Relaxed structures: HfCl4

In HfCl4, a fraction x of the Hf atoms was replaced by Zr. Every composition used one cell of 10 atoms with 2 of these sites, and the atoms and the lattice relaxed.

HfCl4 (P2/c), relaxed in LDA (SIESTA):
{"group": "P2/c", "cell": {"a": 6.053, "b": 7.075, "c": 5.99, "beta": 108.92}, "sites": [["Cl", "4g", 0.2377, 0.1272, 0.0089], ["Cl", "4g", 0.2636, 0.3883, 0.5055], ["Hf", "2f", 0.5, 0.3324, 0.25]]}

HfZrCl8 (P2), relaxed in LDA (SIESTA):
{"group": "P2", "cell": {"a": 6.01, "b": 7.086, "c": 6.068, "beta": 108.87}, "sites": [["Cl", "2e", 0.2418, 0.8734, 0.7602], ["Cl", "2e", 0.2423, 0.3897, 0.7376], ["Cl", "2e", 0.2538, 0.6132, 0.2634], ["Cl", "2e", 0.2569, 0.1249, 0.2339], ["Hf", "1b", 0, 0.6679, 0.5], ["Zr", "1d", 0.5, 0.3297, 0.5]]}
